Relaxed structures: PrNi2Si2

In PrNi2Si2, every Si atom was replaced by Sb or Pb. Each began in the structure of PrNi2Si2, and the atoms and the lattice relaxed within its symmetry.

PrNi2Si2 (I4/mmm), spin-polarized, relaxed in PBE (doubtful):
{"group": "I4/mmm", "cell": {"a": 4.056, "c": 9.517}, "sites": [["Ni", "4d", 0, 0.5, 0.25], ["Pr", "2a", 0, 0, 0], ["Si", "4e", 0, 0, 0.371]]}

PrNi2Sb2 (I4/mmm), spin-polarized, not the ground state, unstable to distortion according to a learned potential, relaxed in PBE:
{"group": "I4/mmm", "cell": {"a": 4.362, "c": 10.825}, "sites": [["Ni", "4d", 0, 0.5, 0.25], ["Pr", "2a", 0, 0, 0], ["Sb", "4e", 0, 0, 0.3647]]}
